Relaxed structures: HfO2

The amount of Y in HfO2 was varied, by putting it in place of one Hf atom in cells of 48, 24 and 12 atoms. In each cell the atoms and the lattice relaxed.

HfO2 (Pca21), relaxed in BEEF-vdW (VASP):
{"group": "Pca2_1", "cell": {"a": 5.286, "b": 5.056, "c": 5.09}, "sites": [["Hf", "4a", 0.0323, 0.2339, 0.0017], ["O", "4a", 0.1344, 0.4326, 0.3589], ["O", "4a", 0.2282, 0.9631, 0.7507]]}

Y substituting for Hf in HfO2 (Pca21), 6.25% Y, spin-polarized, relaxed in r2SCAN (our DFT code):
48
Lattice="-5.2532 5.0764 -5.1099 -5.2415 5.0495 5.0709 5.2558 5.0522 5.0831" pbc="T T T"
Hf -2.798 6.232 -2.561
O -3.961 4.798 -1.327
O -1.399 5.28 -1.279
O -3.257 7.31 -0.809
O -6.01 8.059 -0.826
Hf -2.474 3.897 -0.018
Y -5.124 6.266 0
Hf -7.704 8.979 -0.047
Hf -2.442 8.965 -0.022
O -9.101 9.94 1.229
O -3.834 9.926 1.244
O -6.465 10.297 1.236
O -3.818 4.824 1.311
O -1.225 5.254 1.253
O -1.202 10.323 1.255
O 0.704 2.191 1.829
O -1.919 2.852 1.796
O 0.719 7.248 1.814
O -7.141 7.9 1.757
O -1.893 7.918 1.776
O -4.493 7.285 1.943
Hf -0.185 3.896 2.523
Hf -2.794 6.239 2.535
Hf 2.459 6.219 2.537
Hf -5.421 8.959 2.536
Hf -0.156 8.953 2.533
Hf -2.788 11.289 2.511
O -4.028 4.862 3.817
O 1.217 4.876 3.8
O -1.405 5.317 3.805
O 3.853 5.253 3.834
O -4.047 9.931 3.799
O -1.472 10.235 3.755
O -3.316 12.304 4.334
O -5.91 13.004 4.336
O -3.311 7.224 4.395
O 1.939 7.219 4.375
O -5.954 7.94 4.352
O -0.674 7.939 4.36
Hf -5.077 6.237 5.075
Hf 0.172 6.232 5.077
Hf -2.452 8.926 5.084
Hf -5.073 11.288 5.066
O -3.85 9.92 6.33
O -1.282 10.231 6.405
O 0.708 7.216 6.909
O -1.884 7.87 6.875
Hf -0.153 8.928 7.615

Y substituting for Hf in HfO2 (Pca21), 6.25% Y, spin-polarized, relaxed in PBEsol (our DFT code):
48
Lattice="-5.2349 5.061 -5.0907 -5.2237 5.0345 5.0527 5.2375 5.0373 5.0644" pbc="T T T"
Hf -2.792 6.213 -2.555
O -3.946 4.781 -1.318
O -1.388 5.269 -1.272
O -3.247 7.278 -0.803
O -5.981 8.038 -0.816
Hf -7.675 8.951 -0.051
Hf -2.461 3.89 -0.021
Y -5.102 6.245 -0.005
Hf -2.433 8.934 -0.028
O -9.076 9.905 1.228
O -3.826 9.89 1.244
O -6.449 10.273 1.235
O -3.81 4.806 1.307
O -1.224 5.243 1.251
O -1.204 10.298 1.253
O 0.699 2.18 1.821
O -1.916 2.85 1.792
O 0.715 7.223 1.809
O -7.121 7.885 1.756
O -1.889 7.899 1.771
O -4.483 7.256 1.935
Hf -0.187 3.885 2.512
Hf -2.786 6.218 2.521
Hf 2.449 6.2 2.524
Hf -5.405 8.935 2.522
Hf -0.159 8.93 2.518
Hf -2.781 11.254 2.5
O -1.459 10.21 3.745
O -4.008 4.842 3.805
O 1.218 4.857 3.79
O 3.844 5.242 3.821
O -1.396 5.304 3.794
O -4.027 9.894 3.789
O -5.931 7.92 4.337
O -0.67 7.918 4.345
O -3.3 12.26 4.322
O -5.888 12.973 4.322
O -3.296 7.197 4.379
O 1.935 7.194 4.362
Hf -5.053 11.257 5.042
Hf -5.058 6.214 5.052
Hf 0.173 6.21 5.056
Hf -2.442 8.903 5.061
O -3.841 9.887 6.311
O -1.28 10.209 6.382
O 0.702 7.189 6.886
O -1.88 7.854 6.851
Hf -0.156 8.903 7.584

Y substituting for Hf in HfO2 (Pca21), 6.25% Y, spin-polarized, relaxed in BEEF-vdW (VASP):
48
Lattice="-5.2947 5.1014 -5.1397 -5.2848 5.074 5.1021 5.2977 5.0772 5.1125" pbc="T T T"
Hf -2.817 6.267 -2.571
O -4.007 4.826 -1.335
O -1.428 5.298 -1.286
O -3.289 7.36 -0.821
O -6.069 8.09 -0.84
Hf -2.497 3.911 -0.014
Y -5.168 6.3 0.006
Hf -7.766 9.02 -0.041
Hf -2.459 9.005 -0.012
O -9.152 10.001 1.238
O -6.496 10.336 1.244
O -3.831 4.855 1.321
O -1.217 5.27 1.261
O -3.842 9.986 1.25
O -1.188 10.363 1.267
O 0.714 2.213 1.835
O -1.93 2.853 1.797
O 0.732 7.295 1.817
O -7.196 7.927 1.763
O -1.901 7.945 1.781
O -4.521 7.335 1.948
Hf -0.188 3.911 2.544
Hf -2.81 11.349 2.531
Hf -2.819 6.277 2.556
Hf 2.481 6.252 2.557
Hf -5.465 8.997 2.56
Hf -0.154 8.99 2.556
O -4.081 4.895 3.842
O 1.204 4.91 3.82
O -1.438 5.339 3.83
O -4.1 9.99 3.82
O -1.501 10.279 3.781
O 3.864 5.269 3.863
O -3.347 7.273 4.417
O 1.947 7.264 4.392
O -6.011 7.968 4.371
O -0.685 7.968 4.379
O -3.351 12.377 4.352
O -5.965 13.053 4.354
Hf -5.12 6.272 5.114
Hf 0.171 6.266 5.111
Hf -2.472 8.964 5.122
Hf -5.116 11.344 5.103
O -3.865 9.976 6.366
O -1.279 10.272 6.451
O 0.719 7.264 6.942
O -1.894 7.895 6.909
Hf -0.154 8.966 7.667

Y substituting for Hf in HfO2 (Pca21), 6.25% Y, spin-polarized, relaxed in r2SCAN+D3(BJ) (our DFT code):
48
Lattice="-5.2398 5.0657 -5.0966 -5.2283 5.0396 5.0587 5.2415 5.0415 5.0706" pbc="T T T"
Hf -2.791 6.217 -2.559
O -3.946 4.785 -1.326
O -1.389 5.273 -1.278
O -3.242 7.288 -0.801
O -5.988 8.047 -0.816
Hf -2.467 3.889 -0.02
Y -5.11 6.251 -0.004
Hf -7.685 8.963 -0.048
Hf -2.437 8.951 -0.024
O -1.228 5.247 1.248
O -9.085 9.915 1.226
O -3.832 9.9 1.241
O -6.456 10.282 1.232
O -1.207 10.307 1.25
O -3.814 4.81 1.305
O 0.698 2.18 1.831
O -1.918 2.852 1.798
O 0.712 7.227 1.815
O -7.128 7.891 1.759
O -1.894 7.907 1.776
O -4.488 7.262 1.943
Hf -0.185 3.889 2.514
Hf -2.788 6.225 2.526
Hf 2.452 6.207 2.529
Hf -5.408 8.941 2.528
Hf -0.158 8.935 2.524
Hf -2.782 11.264 2.503
O -1.464 10.218 3.744
O -4.012 4.847 3.806
O 1.22 4.86 3.791
O 3.849 5.246 3.821
O -1.395 5.31 3.793
O -4.031 9.905 3.789
O -5.935 7.931 4.347
O -3.305 12.274 4.329
O -5.893 12.981 4.33
O -3.298 7.202 4.389
O 1.937 7.197 4.37
O -0.669 7.929 4.355
Hf -5.064 6.225 5.059
Hf 0.171 6.219 5.062
Hf -2.447 8.909 5.068
Hf -5.061 11.262 5.052
O -3.847 9.895 6.314
O -1.285 10.216 6.386
O 0.702 7.196 6.897
O -1.883 7.86 6.863
Hf -0.154 8.912 7.591

Y substituting for Hf in HfO2 (Pca21), 12.5% Y, spin-polarized, relaxed in r2SCAN (our DFT code):
24
Lattice="0.0214 5.0755 5.0995 0.0113 -5.1335 5.1571 5.2361 -5.0992 0.0459" pbc="T T T"
O 4.024 -4.934 1.335
O 1.372 -0.198 1.276
O 3.33 -2.307 1.794
Hf 5.08 -6.266 2.643
Hf 2.453 -3.974 2.631
O 1.309 -0.277 3.816
O 3.778 -5.012 3.868
O 4.474 -2.121 4.32
O 1.973 2.265 4.289
O 4.586 -7.302 4.483
O 1.955 -2.951 4.492
Hf 2.805 -1.177 5.126
Hf 2.778 -6.319 5.179
Hf 0.161 -3.933 5.167
Y 0.133 1.201 5.157
O 3.968 -5.038 6.524
O 1.459 -0.261 6.482
O 3.438 -2.324 6.918
O 0.715 -2.93 6.996
O 0.815 2.229 7.087
Hf 2.47 -3.977 7.716
Hf 5.084 -6.308 7.753
O 3.86 -4.86 9.046
O 1.199 -0.213 8.997

Y substituting for Hf in HfO2 (Pca21), 12.5% Y, spin-polarized, relaxed in PBEsol (our DFT code):
24
Lattice="0.0182 5.0586 5.0816 0.0107 -5.113 5.1356 5.2187 -5.0819 0.0421" pbc="T T T"
O 4.005 -4.908 1.327
O 1.36 -0.205 1.275
O 3.325 -2.283 1.791
Hf 5.058 -6.248 2.622
Hf 2.443 -3.949 2.61
O 1.303 -0.279 3.806
O 3.769 -4.986 3.853
O 4.466 -2.114 4.309
O 1.97 2.244 4.28
O 4.571 -7.272 4.461
O 1.952 -2.941 4.472
Hf 0.164 -3.923 5.141
Hf 2.795 -1.165 5.105
Y 0.137 1.191 5.136
Hf 2.77 -6.29 5.156
O 3.948 -5.005 6.493
O 1.445 -0.262 6.458
O 3.411 -2.301 6.891
O 0.715 -2.924 6.968
O 0.794 2.207 7.064
Hf 5.059 -6.286 7.708
Hf 2.456 -3.96 7.677
O 3.85 -4.841 9.008
O 1.198 -0.22 8.968

Y substituting for Hf in HfO2 (Pca21), 12.5% Y, spin-polarized, relaxed in BEEF-vdW (VASP):
24
Lattice="0.0207 5.1008 5.1306 0.0084 -5.1573 5.1867 5.2783 -5.1227 0.0433" pbc="T T T"
O 4.076 -4.966 1.345
O 1.402 -0.191 1.278
O 3.356 -2.33 1.794
Hf 2.47 -3.989 2.649
Hf 5.122 -6.299 2.662
O 1.306 -0.276 3.835
O 3.791 -5.042 3.891
O 4.5 -2.133 4.337
O 1.98 2.29 4.304
O 4.618 -7.343 4.503
O 1.965 -2.957 4.515
Hf 2.8 -6.354 5.215
Hf 0.158 -3.95 5.201
Hf 2.824 -1.185 5.159
Y 0.132 1.208 5.189
O 1.488 -0.254 6.519
O 4.013 -5.069 6.567
O 0.72 -2.935 7.033
O 3.464 -2.34 6.957
O 0.824 2.251 7.122
Hf 5.126 -6.342 7.802
Hf 2.492 -3.992 7.761
O 1.185 -0.2 9.044
O 3.869 -4.881 9.106

Y substituting for Hf in HfO2 (Pca21), 12.5% Y, spin-polarized, relaxed in r2SCAN+D3(BJ) (our DFT code):
24
Lattice="0.0222 5.0636 5.0859 0.0131 -5.1233 5.1452 5.2216 -5.0887 0.0481" pbc="T T T"
O 4.007 -4.919 1.334
O 1.363 -0.201 1.273
O 3.314 -2.302 1.792
Hf 5.065 -6.248 2.638
Hf 2.449 -3.974 2.627
O 1.31 -0.28 3.807
O 3.775 -4.998 3.86
O 4.467 -2.114 4.313
O 1.967 2.254 4.279
O 4.575 -7.281 4.479
O 1.955 -2.954 4.488
Hf 2.798 -1.18 5.112
Y 0.134 1.199 5.141
Hf 2.77 -6.306 5.162
Hf 0.163 -3.921 5.152
O 3.955 -5.027 6.508
O 1.451 -0.266 6.467
O 3.433 -2.319 6.905
O 0.707 -2.928 6.983
O 0.819 2.224 7.069
Hf 5.072 -6.292 7.735
Hf 2.464 -3.972 7.697
O 3.857 -4.849 9.023
O 1.205 -0.219 8.975

Y substituting for Hf in HfO2 (Pca21), 12.5% Y, spin-polarized, relaxed in HSE06 (our DFT code):
24
Lattice="0.0418 5.0748 5.0896 0.0299 -5.1687 5.1828 5.2181 -5.1155 0.0837" pbc="T T T"
O 1.376 -0.163 1.287
O 4.015 -4.973 1.4
O 3.179 -2.368 1.762
O 0.964 -2.777 1.945
Hf 5.078 -6.268 2.71
Hf 2.476 -4.061 2.706
O 1.32 -0.277 3.842
O 3.801 -5.049 3.932
O 1.931 2.287 4.246
O 4.439 -2.174 4.299
O 4.56 -7.343 4.514
O 1.947 -2.991 4.52
Hf 2.765 -6.369 5.201
Hf 0.171 -3.921 5.21
Hf 2.817 -1.229 5.153
Y 0.146 1.205 5.174
O 1.481 -0.27 6.52
O 3.996 -5.133 6.582
O 3.545 -2.402 6.92
O 0.693 -2.941 7.005
Hf 5.123 -6.333 7.844
Hf 2.496 -4.002 7.761
O 1.231 -0.237 9.023
O 3.877 -4.917 9.109

Y substituting for Hf in HfO2 (Pca21), 25% Y, spin-polarized, relaxed in r2SCAN (our DFT code):
12
Lattice="0.0205 5.1742 -0.0566 0.0389 -0.0571 5.1918 5.2367 0.0215 0.0404" pbc="T T T"
Y 0.095 1.251 0.05
O 1.414 4.942 1.291
O 3.946 0.075 1.388
O 3.441 2.77 1.751
O 0.811 2.284 1.987
Hf 2.466 1.118 2.606
Hf 5.099 4.011 2.615
O 1.298 4.899 3.826
O 3.8 0.18 3.913
O 2.055 2.244 4.407
O 4.551 3.04 4.389
Hf 2.817 3.991 5.142

Y substituting for Hf in HfO2 (Pca21), 25% Y, spin-polarized, relaxed in PBEsol (our DFT code):
12
Lattice="0.016 5.1481 -0.0533 0.0359 -0.0538 5.1656 5.2258 0.0169 0.0372" pbc="T T T"
Y 0.102 1.243 0.045
O 1.402 4.914 1.291
O 3.935 0.086 1.377
O 3.425 2.769 1.737
O 0.8 2.264 1.981
Hf 2.458 1.119 2.589
Hf 5.078 3.988 2.594
O 1.29 4.866 3.816
O 3.795 0.18 3.894
O 2.048 2.22 4.387
O 4.542 3.028 4.369
Hf 2.806 3.966 5.119

Y substituting for Hf in HfO2 (Pca21), 25% Y, spin-polarized, relaxed in BEEF-vdW (VASP):
12
Lattice="0.0248 5.1983 -0.0545 0.0336 -0.0549 5.2207 5.2911 0.0258 0.0349" pbc="T T T"
Y 0.096 1.258 0.051
O 1.449 4.972 1.293
O 3.998 0.072 1.396
O 3.47 2.779 1.753
O 0.816 2.297 2.005
Hf 2.492 1.13 2.614
Hf 5.157 4.028 2.635
O 1.303 4.924 3.841
O 3.822 0.189 3.935
O 2.069 2.264 4.428
O 4.594 3.066 4.408
Hf 2.848 4.011 5.172

Y substituting for Hf in HfO2 (Pca21), 25% Y, spin-polarized, relaxed in r2SCAN+D3(BJ) (our DFT code):
12
Lattice="0.018 5.1628 -0.0559 0.0385 -0.0565 5.1794 5.2238 0.019 0.04" pbc="T T T"
Y 0.096 1.248 0.047
O 1.403 4.927 1.289
O 3.933 0.079 1.381
O 3.429 2.769 1.749
O 0.804 2.274 1.986
Hf 2.459 1.115 2.599
Hf 5.083 4.001 2.605
O 1.295 4.884 3.818
O 3.795 0.179 3.901
O 2.053 2.233 4.401
O 4.542 3.035 4.382
Hf 2.807 3.982 5.13
